Relaxed structures: Pd12In3Sb

One point defect at a time was put into Pd12In3Sb: Pd vacancy (site 1 of 5); Pd vacancy (site 5 of 5); Sb-on-In antisite (site 1 of 2). The perfect cell has 32 atoms. Its lattice was held, and the atoms relaxed.

Pd12In3Sb (P4/mmm), relaxed in r2SCAN:
{"group": "P4/mmm", "cell": {"a": 3.996, "c": 16.072}, "sites": [["In", "1c", 0.5, 0.5, 0], ["In", "2h", 0.5, 0.5, 0.2477], ["Pd", "1a", 0, 0, 0], ["Pd", "1b", 0, 0, 0.5], ["Pd", "2g", 0, 0, 0.2513], ["Pd", "4i", 0, 0.5, 0.1248], ["Pd", "4i", 0, 0.5, 0.3758], ["Sb", "1d", 0.5, 0.5, 0.5]]}

Pd12In3Sb (P4/mmm), relaxed in PBEsol:
{"group": "P4/mmm", "cell": {"a": 3.966, "c": 15.957}, "sites": [["In", "1c", 0.5, 0.5, 0], ["In", "2h", 0.5, 0.5, 0.2478], ["Pd", "1a", 0, 0, 0], ["Pd", "1b", 0, 0, 0.5], ["Pd", "2g", 0, 0, 0.2513], ["Pd", "4i", 0, 0.5, 0.1247], ["Pd", "4i", 0, 0.5, 0.3758], ["Sb", "1d", 0.5, 0.5, 0.5]]}

A neutral Pd vacancy (site 1 of 5) in Pd12In3Sb (P4/mmm), 32-atom cell, relaxed in r2SCAN:
{"group": "I4/mmm", "cell": {"a": 5.651, "c": 32.144}, "sites": [["In", "4c", 0, 0.5, 0], ["In", "8g", 0, 0.5, 0.1231], ["Pd", "2b", 0, 0, 0.5], ["Pd", "4e", 0, 0, 0.1246], ["Pd", "4e", 0, 0, 0.25], ["Pd", "4e", 0, 0, 0.3749], ["Pd", "16m", 0.2482, 0.2482, 0.0609], ["Pd", "16m", 0.2499, 0.2499, 0.1875], ["Sb", "4d", 0, 0.5, 0.25]]}

A neutral Pd vacancy (site 1 of 5) in Pd12In3Sb (P4/mmm), 32-atom cell, relaxed in PBEsol:
{"group": "I4/mmm", "cell": {"a": 5.608, "c": 31.914}, "sites": [["In", "4c", 0, 0.5, 0], ["In", "8g", 0, 0.5, 0.1232], ["Pd", "2b", 0, 0, 0.5], ["Pd", "4e", 0, 0, 0.1247], ["Pd", "4e", 0, 0, 0.25], ["Pd", "4e", 0, 0, 0.3747], ["Pd", "16m", 0.2485, 0.2485, 0.0611], ["Pd", "16m", 0.2499, 0.2499, 0.1876], ["Sb", "4d", 0, 0.5, 0.25]]}

A neutral Pd vacancy (site 5 of 5) in Pd12In3Sb (P4/mmm), 32-atom cell, relaxed in r2SCAN:
31
Lattice="-3.9956 3.9956 0 -3.9956 -3.9956 0 3.9956 0 16.0718" pbc="T T T"
Pd -3.996 0.005 0.019
Pd 0 -0.005 0.019
In -5.988 1.998 0.016
In -2.003 1.998 0.016
Pd -3.996 -1.998 2.035
Pd -5.993 0 2.042
Pd -1.998 0 2.042
Pd -3.996 1.998 2.039
In -2.024 -1.998 4.027
In -1.971 1.998 4.027
Pd -3.996 -0.017 4.076
Pd 0 0.017 4.076
Pd -5.993 0 6.026
Pd -1.998 0 6.026
Pd -3.996 1.998 6.09
Sb -1.945 -1.998 8.004
Pd -3.996 -0.22 7.971
Pd 0 0.22 7.971
Sb -2.05 1.998 8.004
Pd 0 -1.998 9.892
Pd -1.998 0 9.98
Pd 1.998 0 9.98
Pd 0 1.998 10.121
Pd 0 -0.06 12.012
Pd -3.996 0.06 12.012
In -2.006 -1.998 12.084
In -1.989 1.998 12.084
Pd 0 1.998 14.049
Pd 0 -1.998 14.091
Pd -1.998 0 14.067
Pd 1.998 0 14.067

A neutral Pd vacancy (site 5 of 5) in Pd12In3Sb (P4/mmm), 32-atom cell, relaxed in PBEsol:
31
Lattice="-3.9656 3.9656 0 -3.9656 -3.9656 0 3.9656 0 15.957" pbc="T T T"
Pd -3.966 0.004 0.017
Pd 0 -0.004 0.017
In -5.944 1.983 0.015
In -1.987 1.983 0.015
Pd -3.966 -1.983 2.018
Pd -5.948 0 2.026
Pd -1.983 0 2.026
Pd -3.966 1.983 2.022
In -2.017 -1.983 4.005
Pd -3.966 -0.008 4.043
Pd 0 0.008 4.043
In -1.949 1.983 4.005
Pd -5.948 0 5.987
Pd -1.983 0 5.987
Pd -3.966 1.983 6.034
Sb -1.953 -1.983 7.944
Pd -3.966 -0.158 7.924
Pd 0 0.158 7.924
Sb -2.013 1.983 7.944
Pd 0 -1.983 9.849
Pd -1.983 0 9.915
Pd 1.983 0 9.915
Pd 0 1.983 10.012
Pd -3.966 0.041 11.928
Pd 0 -0.041 11.928
In -1.988 -1.983 11.992
In -1.978 1.983 11.992
Pd 0 -1.983 13.984
Pd -1.983 0 13.966
Pd 1.983 0 13.966
Pd 0 1.983 13.954

A neutral Sb-on-In antisite (site 1 of 2) in Pd12In3Sb (P4/mmm), 32-atom cell, relaxed in r2SCAN:
{"group": "I4/mmm", "cell": {"a": 5.651, "c": 32.144}, "sites": [["In", "2b", 0, 0, 0.5], ["In", "4e", 0, 0, 0.1246], ["In", "4e", 0, 0, 0.3759], ["Pd", "4c", 0, 0.5, 0], ["Pd", "4d", 0, 0.5, 0.25], ["Pd", "8g", 0, 0.5, 0.1252], ["Pd", "16m", 0.2496, 0.2496, 0.0621], ["Pd", "16m", 0.2498, 0.2498, 0.1879], ["Sb", "2a", 0, 0, 0], ["Sb", "4e", 0, 0, 0.2501]]}

A neutral Sb-on-In antisite (site 1 of 2) in Pd12In3Sb (P4/mmm), 32-atom cell, relaxed in PBEsol:
{"group": "I4/mmm", "cell": {"a": 5.608, "c": 31.914}, "sites": [["In", "2b", 0, 0, 0.5], ["In", "4e", 0, 0, 0.1245], ["In", "4e", 0, 0, 0.3758], ["Pd", "4c", 0, 0.5, 0], ["Pd", "4d", 0, 0.5, 0.25], ["Pd", "8g", 0, 0.5, 0.1253], ["Pd", "16m", 0.2496, 0.2496, 0.0621], ["Pd", "16m", 0.2498, 0.2498, 0.1879], ["Sb", "2a", 0, 0, 0], ["Sb", "4e", 0, 0, 0.2501]]}
